Relaxed structures: W2SeTe3

The amount of Nb in W2SeTe3 was varied, by putting it in place of one W atom (site 2 of 4) in cells of 48, 24 and 12 atoms. In each cell the atoms and the lattice relaxed.

W2SeTe3 (Pm), relaxed in rev-vdW-DF2 (CP2K):
{"group": "Pm", "cell": {"a": 6.296, "b": 3.465, "c": 14.148, "beta": 90.01}, "sites": [["Se", "1a", 0.1057, 0, 0.6409], ["Se", "1b", 0.2656, 0.5, 0.3745], ["Te", "1a", 0.3873, 0, 0.1142], ["Te", "1a", 0.7352, 0, 0.8569], ["Te", "1a", 0.7564, 0, 0.4006], ["Te", "1b", 0.2437, 0.5, 0.9005], ["Te", "1b", 0.6109, 0.5, 0.6147], ["Te", "1b", 0.8955, 0.5, 0.158], ["W", "1a", 0.3584, 0, 0.4998], ["W", "1a", 0.9921, 0, 0.0147], ["W", "1b", 0.0099, 0.5, 0.5157], ["W", "1b", 0.6393, 0.5, 0.0001]]}

Nb substituting for W (site 2 of 4) in W2SeTe3 (Pm), 6.25% Nb, relaxed in r2SCAN+D3(BJ) (our DFT code):
48
Lattice="6.2797 6.8305 -0.0069 6.2797 -6.8305 -0.0069 -6.2668 0 -14.0139" pbc="T T T"
W -3.987 -1.723 -14.01
W 2.274 -1.706 -14.015
W -3.987 1.723 -14.01
W 2.274 1.706 -14.015
W 0.033 -3.409 -13.831
W 0.022 0 -13.842
Nb 6.284 0 -13.839
W 0.033 3.409 -13.831
Te 3.866 -3.408 -12.435
Te -2.418 0 -12.434
Te 3.814 0 -12.381
Te 3.866 3.408 -12.435
Te 0.669 -5.102 -11.819
Te 0.637 -1.701 -11.845
Te 0.637 1.701 -11.845
Te 0.669 5.102 -11.819
Se 4.63 -1.707 -8.757
Se 4.63 1.707 -8.757
Se -1.648 -1.707 -8.748
Se -1.648 1.707 -8.748
Te 1.562 -3.41 -8.387
Te 1.56 0 -8.388
Te 7.841 0 -8.398
Te 1.562 3.41 -8.387
W 4.043 -3.415 -7.005
W -2.238 0 -6.996
W 4.042 0 -7.003
W 4.043 3.415 -7.005
W -0.03 -1.705 -6.786
W 6.251 -1.708 -6.799
W -0.03 1.705 -6.786
W 6.251 1.708 -6.799
Te 2.458 -5.122 -5.409
Te 2.459 -1.709 -5.406
Te 2.459 1.709 -5.406
Te 2.458 5.122 -5.409
Se 5.646 -3.414 -5.047
Se -0.636 0 -5.035
Se 5.648 0 -5.048
Se 5.646 3.414 -5.047
Te 7.92 -3.415 -1.992
Te 1.708 0 -1.997
Te 7.934 0 -1.992
Te 7.92 3.415 -1.992
Te 4.695 -5.099 -1.433
Te 4.718 -1.716 -1.418
Te 4.718 1.716 -1.418
Te 4.695 5.099 -1.433

Nb substituting for W (site 2 of 4) in W2SeTe3 (Pm), 6.25% Nb, relaxed in PBE+D3(BJ) (our DFT code):
48
Lattice="6.2735 6.8074 -0.0046 6.2735 -6.8074 -0.0046 -6.2652 0 -13.4156" pbc="T T T"
W 0.015 -3.397 -13.241
W 0.006 0 -13.249
Nb 6.256 0 -13.247
W 0.015 3.397 -13.241
Te 3.85 -3.397 -11.842
Te -2.427 0 -11.843
Te 3.8 0 -11.789
Te 3.85 3.397 -11.842
Te 0.665 -5.089 -11.222
Te 0.639 -1.697 -11.241
Te 0.639 1.697 -11.241
Te 0.665 5.089 -11.222
Se -1.631 -1.701 -8.463
Se 4.64 -1.701 -8.469
Se -1.631 1.701 -8.463
Se 4.64 1.701 -8.469
Te 1.572 -3.396 -8.077
Te 1.572 0 -8.076
Te 7.844 0 -8.087
Te 1.572 3.396 -8.077
W 4.043 -3.405 -6.706
W -2.232 0 -6.7
W 4.041 0 -6.703
W 4.043 3.405 -6.706
W -0.02 -1.698 -6.477
W 6.256 -1.703 -6.489
W -0.02 1.698 -6.477
W 6.256 1.703 -6.489
Te 2.461 -5.105 -5.117
Te 2.463 -1.704 -5.114
Te 2.463 1.704 -5.114
Te 2.461 5.105 -5.117
Se 5.624 -3.402 -4.726
Se -0.651 0 -4.714
Se 5.628 0 -4.728
Se 5.624 3.402 -4.726
Te 7.9 -3.403 -2.012
Te 1.681 0 -2.017
Te 7.914 0 -2.011
Te 7.9 3.403 -2.012
Te 4.684 -5.083 -1.44
Te 4.705 -1.708 -1.426
Te 4.705 1.708 -1.426
Te 4.684 5.083 -1.44
W 2.271 -1.715 -0.01
W 8.529 -1.701 -0.011
W 2.271 1.715 -0.01
W 8.529 1.701 -0.011

Nb substituting for W (site 2 of 4) in W2SeTe3 (Pm), 12.5% Nb, relaxed in r2SCAN+D3(BJ) (our DFT code):
24
Lattice="0 -6.8313 0 -6.2997 -3.4156 0.0125 0.0238 3.4156 -13.9536" pbc="T T T"
W -6.264 -3.416 -13.772
Nb 0.005 -3.416 -13.778
Te -2.424 0 -12.381
Te -2.475 -3.416 -12.319
Te -5.632 -5.103 -11.754
Te -5.632 -1.728 -11.754
Se -1.636 -5.121 -8.704
Se -1.636 -1.71 -8.704
Te -4.72 -6.831 -8.333
Te -4.72 -3.416 -8.325
W -2.229 -3.416 -6.952
W -2.225 0 -6.958
W -0.015 -5.121 -6.743
W -0.015 -1.71 -6.743
Te -3.814 -5.126 -5.361
Te -3.814 -1.705 -5.361
Se -0.626 -3.416 -4.995
Se -0.625 0 -4.997
Te -4.653 -6.831 -1.986
Te -4.622 -3.416 -1.995
Te -1.592 -5.104 -1.439
Te -1.592 -1.727 -1.439
W -4.03 -8.527 0.006
W -4.03 -5.136 0.006

Nb substituting for W (site 2 of 4) in W2SeTe3 (Pm), 12.5% Nb, relaxed in PBE+D3(BJ) (our DFT code):
24
Lattice="0 -6.8268 0 -6.2984 -3.4134 0.0097 0.0189 3.4134 -13.2732" pbc="T T T"
W -6.266 -3.413 -13.097
Nb 0.002 -3.413 -13.101
Te -2.464 -3.413 -11.659
Te -2.416 0 -11.716
Te -5.622 -5.104 -11.078
Te -5.622 -1.723 -11.078
Se -1.637 -5.117 -8.384
Se -1.637 -1.71 -8.384
Te -4.723 -6.827 -7.981
Te -4.723 -3.413 -7.972
W -2.238 -3.413 -6.62
W -2.234 0 -6.628
W -0.022 -5.118 -6.402
W -0.022 -1.709 -6.402
Te -3.823 -5.122 -5.049
Te -3.823 -1.704 -5.049
Se -0.655 -3.413 -4.644
Se -0.656 0 -4.647
Te -4.643 -6.827 -1.999
Te -4.62 -3.413 -2.007
Te -1.587 -5.103 -1.433
Te -1.587 -1.723 -1.433
W -4.018 -8.523 -0.003
W -4.018 -5.13 -0.003

Nb substituting for W (site 2 of 4) in W2SeTe3 (Pm), 25% Nb, relaxed in r2SCAN+D3(BJ) (our DFT code) (doubtful):
12
Lattice="0 -3.3718 0 6.356 0 0.0027 0.0086 0 14.0747" pbc="T T T"
W 2.261 -1.686 0.011
Nb 6.292 0 0.16
Te 3.801 0 1.642
Te 0.67 -1.686 2.224
Se 4.749 -1.686 5.309
Te 1.644 0 5.67
W 4.144 0 7.066
W 0.017 -1.686 7.27
Te 2.526 -1.686 8.663
Se 5.75 0 9.026
Te 1.63 0 12.06
Te 4.696 -1.686 12.562

Nb substituting for W (site 2 of 4) in W2SeTe3 (Pm), 25% Nb, relaxed in PBE+D3(BJ) (our DFT code):
12
Lattice="0 -3.4017 0 6.3484 0 -0.0072 -0.0131 0 13.1952" pbc="T T T"
W 2.309 -1.701 0.002
Nb 6.325 0 0.152
Te 3.852 0 1.604
Te 0.703 -1.701 2.204
Se 4.689 -1.701 4.839
Te 1.577 0 5.259
W 4.083 0 6.601
W 6.308 -1.701 6.818
Te 2.473 -1.701 8.163
Se 5.67 0 8.577
Te 1.671 0 11.184
Te 4.711 -1.701 11.716

Nb substituting for W (site 2 of 4) in W2SeTe3 (Pm), 25% Nb, relaxed in rev-vdW-DF2 (CP2K):
12
Lattice="0 -3.4214 0 6.395 0 0.0009 0.0045 0 14.1851" pbc="T T T"
W 2.281 -1.711 0.012
Nb 6.359 0 0.172
Te 3.838 0 1.661
Te 0.686 -1.711 2.27
Se 4.758 -1.711 5.33
Te 1.626 0 5.701
W 4.16 0 7.109
W 6.381 -1.711 7.326
Te 2.528 -1.711 8.731
Se 5.764 0 9.102
Te 1.659 0 12.136
Te 4.749 -1.711 12.667
